Relaxed structures: BaCa2Mg2In2

In BaCa2Mg2In2, one In atom in 8 was replaced by Ge, Sn or Pb. All runs used one cell of 28 atoms, in which the atoms and the lattice relaxed.

BaCa2Mg2In2 (R-3m), relaxed in r2SCAN+SOC:
{"group": "R-3m", "cell": {"a": 5.135, "c": 30.443}, "sites": [["Ba", "3a", 0, 0, 0], ["Ca", "6c", 0, 0, 0.1325], ["In", "6c", 0, 0, 0.2477], ["Mg", "6c", 0, 0, 0.4157]]}

Ge substituting for In in BaCa2Mg2In2 (R-3m), 1 in 8, relaxed in r2SCAN:
{"group": "R3m", "cell": {"a": 10.194, "c": 30.286}, "sites": [["Ba", "3a", 0, 0, 0.0004], ["Ba", "9b", 0.0003, 0.5001, 0.0006], ["Ca", "3a", 0, 0, 0.1336], ["Ca", "3a", 0, 0, 0.8678], ["Ca", "9b", 0.0017, 0.5008, 0.867], ["Ca", "9b", 0.1678, 0.3357, 0.4667], ["Ge", "3a", 0, 0, 0.2416], ["In", "3a", 0, 0, 0.7511], ["In", "9b", 0.0014, 0.5007, 0.2486], ["In", "9b", 0.1667, 0.3333, 0.0851], ["Mg", "3a", 0, 0, 0.4191], ["Mg", "3a", 0, 0, 0.5834], ["Mg", "9b", 0, 0.5, 0.4167], ["Mg", "9b", 0.1686, 0.3373, 0.9165]]}

Ge substituting for In in BaCa2Mg2In2 (R-3m), 1 in 8, relaxed in PBEsol:
{"group": "R3m", "cell": {"a": 10.118, "c": 29.533}, "sites": [["Ba", "3a", 0, 0, 0.0002], ["Ba", "9b", 0.0061, 0.503, 0.0004], ["Ca", "3a", 0, 0, 0.134], ["Ca", "3a", 0, 0, 0.8688], ["Ca", "9b", 0.1676, 0.3352, 0.2003], ["Ca", "9b", 0.1698, 0.3397, 0.4663], ["Ge", "3a", 0, 0, 0.2431], ["In", "3a", 0, 0, 0.7485], ["In", "9b", 0.001, 0.5005, 0.2503], ["In", "9b", 0.1668, 0.3336, 0.0839], ["Mg", "3a", 0, 0, 0.4201], ["Mg", "3a", 0, 0, 0.5881], ["Mg", "9b", 0.1669, 0.3337, 0.7468], ["Mg", "9b", 0.1691, 0.3382, 0.9178]]}

Ge substituting for In in BaCa2Mg2In2 (R-3m), 1 in 8, relaxed in r2SCAN+SOC:
{"group": "R3m", "cell": {"a": 10.19, "c": 30.28}, "sites": [["Ba", "3a", 0, 0, 0.9996], ["Ba", "9b", 0.1668, 0.3336, 0.3327], ["Ca", "3a", 0, 0, 0.1322], ["Ca", "3a", 0, 0, 0.8664], ["Ca", "9b", 0.0023, 0.5012, 0.8666], ["Ca", "9b", 0.1675, 0.335, 0.4664], ["Ge", "3a", 0, 0, 0.7584], ["In", "3a", 0, 0, 0.2488], ["In", "9b", 0, 0.5, 0.2482], ["In", "9b", 0.1674, 0.3347, 0.0848], ["Mg", "3a", 0, 0, 0.4167], ["Mg", "3a", 0, 0, 0.5809], ["Mg", "9b", 0, 0.5, 0.5833], ["Mg", "9b", 0.0039, 0.502, 0.4169]]}

Sn substituting for In in BaCa2Mg2In2 (R-3m), 1 in 8, relaxed in r2SCAN:
{"group": "R3m", "cell": {"a": 10.254, "c": 30.323}, "sites": [["Ba", "3a", 0, 0, 0.9995], ["Ba", "9b", 0.1679, 0.3358, 0.3328], ["Ca", "3a", 0, 0, 0.133], ["Ca", "3a", 0, 0, 0.8667], ["Ca", "9b", 0.0044, 0.5022, 0.8675], ["Ca", "9b", 0.0069, 0.5034, 0.1336], ["In", "3a", 0, 0, 0.2497], ["In", "9b", 0.1667, 0.3334, 0.5812], ["In", "9b", 0.1671, 0.3342, 0.0851], ["Mg", "3a", 0, 0, 0.4138], ["Mg", "3a", 0, 0, 0.5801], ["Mg", "9b", 0.0005, 0.5003, 0.5837], ["Mg", "9b", 0.1685, 0.3371, 0.7507], ["Sn", "3a", 0, 0, 0.7531]]}

Sn substituting for In in BaCa2Mg2In2 (R-3m), 1 in 8, relaxed in PBEsol:
{"group": "R3m", "cell": {"a": 10.172, "c": 29.471}, "sites": [["Ba", "3a", 0, 0, 0], ["Ba", "9b", 0.0185, 0.5092, 0.0003], ["Ca", "3a", 0, 0, 0.1352], ["Ca", "3a", 0, 0, 0.8705], ["Ca", "9b", 0.1757, 0.3515, 0.4647], ["Ca", "9b", 0.178, 0.356, 0.1996], ["In", "3a", 0, 0, 0.7414], ["In", "9b", 0.1667, 0.3335, 0.5848], ["In", "9b", 0.1671, 0.3342, 0.0849], ["Mg", "3a", 0, 0, 0.4267], ["Mg", "3a", 0, 0, 0.6002], ["Mg", "9b", 0.0007, 0.5004, 0.5815], ["Mg", "9b", 0.168, 0.336, 0.7437], ["Sn", "3a", 0, 0, 0.2474]]}

Sn substituting for In in BaCa2Mg2In2 (R-3m), 1 in 8, relaxed in r2SCAN+SOC:
{"group": "R3m", "cell": {"a": 10.249, "c": 30.317}, "sites": [["Ba", "3a", 0, 0, 0.9995], ["Ba", "9b", 0.1679, 0.3358, 0.3328], ["Ca", "3a", 0, 0, 0.133], ["Ca", "3a", 0, 0, 0.8667], ["Ca", "9b", 0.0045, 0.5022, 0.8675], ["Ca", "9b", 0.0069, 0.5034, 0.1336], ["In", "3a", 0, 0, 0.2497], ["In", "9b", 0.1667, 0.3334, 0.5811], ["In", "9b", 0.1671, 0.3342, 0.0852], ["Mg", "3a", 0, 0, 0.4138], ["Mg", "3a", 0, 0, 0.5801], ["Mg", "9b", 0.0005, 0.5003, 0.5837], ["Mg", "9b", 0.1685, 0.3371, 0.7508], ["Sn", "3a", 0, 0, 0.7531]]}

Pb substituting for In in BaCa2Mg2In2 (R-3m), 1 in 8, relaxed in r2SCAN:
{"group": "R3m", "cell": {"a": 10.267, "c": 30.346}, "sites": [["Ba", "3a", 0, 0, 0.9994], ["Ba", "9b", 0.1672, 0.3344, 0.3327], ["Ca", "3a", 0, 0, 0.1334], ["Ca", "3a", 0, 0, 0.8672], ["Ca", "9b", 0.0035, 0.5017, 0.8676], ["Ca", "9b", 0.0066, 0.5033, 0.1336], ["In", "3a", 0, 0, 0.2494], ["In", "9b", 0.1667, 0.3334, 0.5812], ["In", "9b", 0.1671, 0.3343, 0.0853], ["Mg", "3a", 0, 0, 0.4143], ["Mg", "3a", 0, 0, 0.5807], ["Mg", "9b", 0.0004, 0.5002, 0.5835], ["Mg", "9b", 0.1697, 0.3394, 0.7506], ["Pb", "3a", 0, 0, 0.752]]}

Pb substituting for In in BaCa2Mg2In2 (R-3m), 1 in 8, relaxed in PBEsol:
{"group": "R3m", "cell": {"a": 10.193, "c": 29.582}, "sites": [["Ba", "3a", 0, 0, 0.9994], ["Ba", "9b", 0.169, 0.338, 0.3328], ["Ca", "3a", 0, 0, 0.1329], ["Ca", "3a", 0, 0, 0.8668], ["Ca", "9b", 0.0061, 0.503, 0.868], ["Ca", "9b", 0.0096, 0.5048, 0.1335], ["In", "3a", 0, 0, 0.252], ["In", "9b", 0.0001, 0.5, 0.2493], ["In", "9b", 0.167, 0.3341, 0.0837], ["Mg", "3a", 0, 0, 0.4097], ["Mg", "3a", 0, 0, 0.5808], ["Mg", "9b", 0.0008, 0.5004, 0.5863], ["Mg", "9b", 0.1695, 0.3391, 0.749], ["Pb", "3a", 0, 0, 0.7506]]}

Pb substituting for In in BaCa2Mg2In2 (R-3m), 1 in 8, relaxed in r2SCAN+SOC:
{"group": "R3m", "cell": {"a": 10.261, "c": 30.331}, "sites": [["Ba", "3a", 0, 0, 0.9994], ["Ba", "9b", 0.1672, 0.3345, 0.3327], ["Ca", "3a", 0, 0, 0.1335], ["Ca", "3a", 0, 0, 0.8672], ["Ca", "9b", 0.0033, 0.5017, 0.8676], ["Ca", "9b", 0.0063, 0.5031, 0.1336], ["In", "3a", 0, 0, 0.2494], ["In", "9b", 0.1667, 0.3334, 0.5812], ["In", "9b", 0.1671, 0.3343, 0.0853], ["Mg", "3a", 0, 0, 0.4143], ["Mg", "3a", 0, 0, 0.5807], ["Mg", "9b", 0.0003, 0.5002, 0.5834], ["Mg", "9b", 0.1696, 0.3392, 0.7506], ["Pb", "3a", 0, 0, 0.7523]]}
